Relaxed structures: Hf3TiIr4

Biaxial strain was applied to Hf3TiIr4 in the (100) plane. Positive strain is tensile. Indices refer to the conventional cell of the ordered crystal (Imm2). On the tetragonal axes of the simpler crystal in which Hf and Ti aren't told apart, (100) is of the type {100}. The atoms and the rest of the lattice relaxed, so that the only stress is the imposed one.

Hf3TiIr4 (Imm2), relaxed in mBEEF (VASP):
{"group": "Imm2", "cell": {"a": 5.969, "b": 6.924, "c": 6.269}, "sites": [["Hf", "2a", 0, 0, 0.2376], ["Hf", "2a", 0, 0, 0.7695], ["Hf", "2b", 0, 0.5, 0.7247], ["Ir", "8e", 0.248, 0.2806, 0.0021], ["Ti", "2b", 0, 0.5, 0.2597]]}

Hf3TiIr4 (Imm2), relaxed in HSE06 (our DFT code):
{"group": "Imm2", "cell": {"a": 6.05, "b": 7.087, "c": 6.235}, "sites": [["Hf", "2a", 0, 0, 0.2378], ["Hf", "2a", 0, 0, 0.7709], ["Hf", "2b", 0, 0.5, 0.7218], ["Ir", "8e", 0.2475, 0.2817, 0.0031], ["Ti", "2b", 0, 0.5, 0.257]]}

Hf3TiIr4 (Imm2), -0.5% biaxial strain in the (100) plane, relaxed in r2SCAN (our DFT code):
{"group": "Imm2", "cell": {"a": 6.071, "b": 6.991, "c": 6.272}, "sites": [["Hf", "2a", 0, 0, 0.2381], ["Hf", "2a", 0, 0, 0.7693], ["Hf", "2b", 0, 0.5, 0.7239], ["Ir", "8e", 0.2474, 0.2796, 0.0024], ["Ti", "2b", 0, 0.5, 0.259]]}

Hf3TiIr4 (Imm2), -0.5% biaxial strain in the (100) plane, relaxed in PBEsol (our DFT code):
{"group": "Imm2", "cell": {"a": 6.031, "b": 6.928, "c": 6.26}, "sites": [["Hf", "2a", 0, 0, 0.2382], ["Hf", "2a", 0, 0, 0.7685], ["Hf", "2b", 0, 0.5, 0.7248], ["Ir", "8e", 0.2473, 0.2777, 0.0022], ["Ti", "2b", 0, 0.5, 0.2599]]}

Hf3TiIr4 (Imm2), -0.5% biaxial strain in the (100) plane, relaxed in mBEEF (VASP):
{"group": "Imm2", "cell": {"a": 5.989, "b": 6.89, "c": 6.238}, "sites": [["Hf", "2a", 0, 0, 0.2372], ["Hf", "2a", 0, 0, 0.7692], ["Hf", "2b", 0, 0.5, 0.7251], ["Ir", "8e", 0.2479, 0.2801, 0.0019], ["Ti", "2b", 0, 0.5, 0.2608]]}

Hf3TiIr4 (Imm2), -1% biaxial strain in the (100) plane, relaxed in r2SCAN (our DFT code):
{"group": "Imm2", "cell": {"a": 6.092, "b": 6.956, "c": 6.241}, "sites": [["Hf", "2a", 0, 0, 0.2379], ["Hf", "2a", 0, 0, 0.769], ["Hf", "2b", 0, 0.5, 0.7244], ["Ir", "8e", 0.2474, 0.2789, 0.0023], ["Ti", "2b", 0, 0.5, 0.2597]]}

Hf3TiIr4 (Imm2), -1% biaxial strain in the (100) plane, relaxed in PBEsol (our DFT code):
{"group": "Imm2", "cell": {"a": 6.057, "b": 6.893, "c": 6.228}, "sites": [["Hf", "2a", 0, 0, 0.2381], ["Hf", "2a", 0, 0, 0.7681], ["Hf", "2b", 0, 0.5, 0.7253], ["Ir", "8e", 0.2472, 0.277, 0.002], ["Ti", "2b", 0, 0.5, 0.2604]]}

Hf3TiIr4 (Imm2), -1% biaxial strain in the (100) plane, relaxed in mBEEF (VASP):
{"group": "Imm2", "cell": {"a": 6.011, "b": 6.856, "c": 6.206}, "sites": [["Hf", "2a", 0, 0, 0.2368], ["Hf", "2a", 0, 0, 0.7688], ["Hf", "2b", 0, 0.5, 0.7255], ["Ir", "8e", 0.2478, 0.2796, 0.0018], ["Ti", "2b", 0, 0.5, 0.2618]]}

Hf3TiIr4 (Imm2), -1.5% biaxial strain in the (100) plane, relaxed in r2SCAN (our DFT code):
{"group": "Imm2", "cell": {"a": 6.116, "b": 6.921, "c": 6.209}, "sites": [["Hf", "2a", 0, 0, 0.2378], ["Hf", "2a", 0, 0, 0.7686], ["Hf", "2b", 0, 0.5, 0.7249], ["Ir", "8e", 0.2474, 0.2782, 0.0021], ["Ti", "2b", 0, 0.5, 0.2602]]}

Hf3TiIr4 (Imm2), -1.5% biaxial strain in the (100) plane, relaxed in PBEsol (our DFT code):
{"group": "Imm2", "cell": {"a": 6.084, "b": 6.859, "c": 6.197}, "sites": [["Hf", "2a", 0, 0, 0.2382], ["Hf", "2a", 0, 0, 0.7675], ["Hf", "2b", 0, 0.5, 0.7259], ["Ir", "8e", 0.2472, 0.2763, 0.0019], ["Ti", "2b", 0, 0.5, 0.2608]]}

Hf3TiIr4 (Imm2), -1.5% biaxial strain in the (100) plane, relaxed in mBEEF (VASP):
{"group": "Imm2", "cell": {"a": 6.036, "b": 6.821, "c": 6.175}, "sites": [["Hf", "2a", 0, 0, 0.2366], ["Hf", "2a", 0, 0, 0.7684], ["Hf", "2b", 0, 0.5, 0.7258], ["Ir", "8e", 0.2476, 0.2791, 0.0016], ["Ti", "2b", 0, 0.5, 0.2626]]}

Hf3TiIr4 (Imm2), -1.5% biaxial strain in the (100) plane, relaxed in HSE06 (our DFT code):
{"group": "Imm2", "cell": {"a": 6.102, "b": 6.98, "c": 6.14}, "sites": [["Hf", "2a", 0, 0, 0.2368], ["Hf", "2a", 0, 0, 0.7706], ["Hf", "2b", 0, 0.5, 0.7226], ["Ir", "8e", 0.2475, 0.2801, 0.0026], ["Ti", "2b", 0, 0.5, 0.2595]]}

Hf3TiIr4 (Imm2), -1.5% biaxial strain in the (100) plane, other dimensions held, relaxed in r2SCAN (our DFT code):
{"group": "Imm2", "cell": {"a": 6.052, "b": 6.921, "c": 6.209}, "sites": [["Hf", "2a", 0, 0, 0.2371], ["Hf", "2a", 0, 0, 0.7694], ["Hf", "2b", 0, 0.5, 0.724], ["Ir", "8e", 0.2475, 0.2786, 0.0021], ["Ti", "2b", 0, 0.5, 0.261]]}

Hf3TiIr4 (Imm2), -1.5% biaxial strain in the (100) plane, other dimensions held, relaxed in PBEsol (our DFT code):
{"group": "Imm2", "cell": {"a": 6.008, "b": 6.859, "c": 6.197}, "sites": [["Hf", "2a", 0, 0, 0.2373], ["Hf", "2a", 0, 0, 0.7686], ["Hf", "2b", 0, 0.5, 0.7249], ["Ir", "8e", 0.2474, 0.2768, 0.0019], ["Ti", "2b", 0, 0.5, 0.2617]]}

Hf3TiIr4 (Imm2), -1.5% biaxial strain in the (100) plane, other dimensions held, relaxed in mBEEF (VASP):
{"group": "Imm2", "cell": {"a": 5.968, "b": 6.821, "c": 6.175}, "sites": [["Hf", "2a", 0, 0, 0.2356], ["Hf", "2a", 0, 0, 0.769], ["Hf", "2b", 0, 0.5, 0.7251], ["Ir", "8e", 0.2479, 0.2794, 0.0015], ["Ti", "2b", 0, 0.5, 0.2643]]}
